Relaxed structures: SrCuGe

In SrCuGe, every Ge atom was replaced by Si or Pb. Each began in the structure of SrCuGe, and the atoms and the lattice relaxed within its symmetry.

SrCuGe (I41md), relaxed in AM05 (VASP):
{"group": "I4_1md", "cell": {"a": 4.304, "c": 14.519}, "sites": [["Cu", "4a", 0, 0, 0.335], ["Ge", "4a", 0, 0, 0.1669], ["Sr", "4a", 0, 0, 0.7495]]}

SrCuGe (I41md), relaxed in r2SCAN+SOC (our DFT code):
{"group": "I4_1md", "cell": {"a": 4.339, "c": 14.595}, "sites": [["Cu", "4a", 0, 0, 0.3351], ["Ge", "4a", 0, 0, 0.1669], ["Sr", "4a", 0, 0, 0.7494]]}

SrCuGe (I41md), relaxed in MS0 (VASP):
{"group": "I4_1md", "cell": {"a": 4.348, "c": 14.483}, "sites": [["Cu", "4a", 0, 0, 0.3361], ["Ge", "4a", 0, 0, 0.166], ["Sr", "4a", 0, 0, 0.7494]]}

SrCuGe (I41md), relaxed in HSEsol (our DFT code):
{"group": "I4_1md", "cell": {"a": 4.306, "c": 14.572}, "sites": [["Cu", "4a", 0, 0, 0.3349], ["Ge", "4a", 0, 0, 0.1669], ["Sr", "4a", 0, 0, 0.7497]]}

SrCuGe (I41md), relaxed in HSE06 (our DFT code):
{"group": "I4_1md", "cell": {"a": 4.361, "c": 14.751}, "sites": [["Cu", "4a", 0, 0, 0.3349], ["Ge", "4a", 0, 0, 0.1669], ["Sr", "4a", 0, 0, 0.7498]]}

SrCuSi (I41md), relaxed in r2SCAN (our DFT code):
{"group": "I4_1md", "cell": {"a": 4.307, "c": 14.334}, "sites": [["Cu", "4a", 0, 0, 0.3354], ["Si", "4a", 0, 0, 0.167], ["Sr", "4a", 0, 0, 0.7491]]}

SrCuSi (I41md), relaxed in PBEsol (our DFT code):
{"group": "I4_1md", "cell": {"a": 4.257, "c": 14.209}, "sites": [["Cu", "4a", 0, 0, 0.3354], ["Si", "4a", 0, 0, 0.1669], ["Sr", "4a", 0, 0, 0.7492]]}

SrCuSi (I41md), relaxed in AM05 (VASP):
{"group": "I4_1md", "cell": {"a": 4.268, "c": 14.243}, "sites": [["Cu", "4a", 0, 0, 0.3353], ["Si", "4a", 0, 0, 0.167], ["Sr", "4a", 0, 0, 0.7493]]}

SrCuSi (I41md), relaxed in r2SCAN+SOC (our DFT code):
{"group": "I4_1md", "cell": {"a": 4.307, "c": 14.333}, "sites": [["Cu", "4a", 0, 0, 0.3354], ["Si", "4a", 0, 0, 0.167], ["Sr", "4a", 0, 0, 0.7491]]}

SrCuSi (I41md), relaxed in MS0 (VASP):
{"group": "I4_1md", "cell": {"a": 4.318, "c": 14.334}, "sites": [["Cu", "4a", 0, 0, 0.3356], ["Si", "4a", 0, 0, 0.167], ["Sr", "4a", 0, 0, 0.7489]]}

SrCuSi (I41md), relaxed in HSE06 (our DFT code):
{"group": "I4_1md", "cell": {"a": 4.318, "c": 14.479}, "sites": [["Cu", "4a", 0, 0, 0.335], ["Si", "4a", 0, 0, 0.1669], ["Sr", "4a", 0, 0, 0.7495]]}

SrCuPb (I41md), relaxed in r2SCAN (our DFT code):
{"group": "I4_1md", "cell": {"a": 4.601, "c": 15.779}, "sites": [["Cu", "4a", 0, 0, 0.3349], ["Pb", "4a", 0, 0, 0.167], ["Sr", "4a", 0, 0, 0.7496]]}

SrCuPb (I41md), relaxed in PBEsol (our DFT code):
{"group": "I4_1md", "cell": {"a": 4.529, "c": 15.798}, "sites": [["Cu", "4a", 0, 0, 0.3338], ["Pb", "4a", 0, 0, 0.1672], ["Sr", "4a", 0, 0, 0.7506]]}

SrCuPb (I41md), relaxed in AM05 (VASP):
{"group": "I4_1md", "cell": {"a": 4.543, "c": 15.859}, "sites": [["Cu", "4a", 0, 0, 0.3337], ["Pb", "4a", 0, 0, 0.1672], ["Sr", "4a", 0, 0, 0.7506]]}

SrCuPb (I41md), relaxed in r2SCAN+SOC (our DFT code):
{"group": "I4_1md", "cell": {"a": 4.567, "c": 15.881}, "sites": [["Cu", "4a", 0, 0, 0.3339], ["Pb", "4a", 0, 0, 0.1672], ["Sr", "4a", 0, 0, 0.7504]]}

SrCuPb (I41md), relaxed in MS0 (VASP):
{"group": "I4_1md", "cell": {"a": 4.596, "c": 15.69}, "sites": [["Cu", "4a", 0, 0, 0.3352], ["Pb", "4a", 0, 0, 0.167], ["Sr", "4a", 0, 0, 0.7493]]}

SrCuPb (I41md), relaxed in HSEsol (our DFT code):
{"group": "I4_1md", "cell": {"a": 4.563, "c": 15.718}, "sites": [["Cu", "4a", 0, 0, 0.3344], ["Pb", "4a", 0, 0, 0.167], ["Sr", "4a", 0, 0, 0.7501]]}

SrCuPb (I41md), relaxed in HSE06 (our DFT code):
{"group": "I4_1md", "cell": {"a": 4.626, "c": 15.932}, "sites": [["Cu", "4a", 0, 0, 0.3344], ["Pb", "4a", 0, 0, 0.167], ["Sr", "4a", 0, 0, 0.7501]]}

SrCuPb (I41md), held on the lattice of SrCuGe, relaxed in r2SCAN (our DFT code):
{"group": "I4_1md", "cell": {"a": 4.34, "c": 14.594}, "sites": [["Cu", "4a", 0, 0, 0.3361], ["Pb", "4a", 0, 0, 0.1668], ["Sr", "4a", 0, 0, 0.7487]]}

SrCuPb (I41md), held on the lattice of SrCuGe, relaxed in PBEsol (our DFT code):
{"group": "I4_1md", "cell": {"a": 4.293, "c": 14.481}, "sites": [["Cu", "4a", 0, 0, 0.3359], ["Pb", "4a", 0, 0, 0.1668], ["Sr", "4a", 0, 0, 0.7489]]}

SrCuPb (I41md), held on the lattice of SrCuGe, relaxed in AM05 (VASP):
{"group": "I4_1md", "cell": {"a": 4.305, "c": 14.518}, "sites": [["Cu", "4a", 0, 0, 0.3358], ["Pb", "4a", 0, 0, 0.1668], ["Sr", "4a", 0, 0, 0.7488]]}

SrCuPb (I41md), held on the lattice of SrCuGe, relaxed in r2SCAN+SOC (our DFT code):
{"group": "I4_1md", "cell": {"a": 4.339, "c": 14.594}, "sites": [["Cu", "4a", 0, 0, 0.336], ["Pb", "4a", 0, 0, 0.1668], ["Sr", "4a", 0, 0, 0.7488]]}

SrCuPb (I41md), held on the lattice of SrCuGe, relaxed in MS0 (VASP):
{"group": "I4_1md", "cell": {"a": 4.346, "c": 14.491}, "sites": [["Cu", "4a", 0, 0, 0.3366], ["Pb", "4a", 0, 0, 0.1666], ["Sr", "4a", 0, 0, 0.7483]]}

SrCuPb (I41md), held on the lattice of SrCuGe, relaxed in HSE06 (our DFT code):
{"group": "I4_1md", "cell": {"a": 4.36, "c": 14.753}, "sites": [["Cu", "4a", 0, 0, 0.3355], ["Pb", "4a", 0, 0, 0.1668], ["Sr", "4a", 0, 0, 0.7492]]}
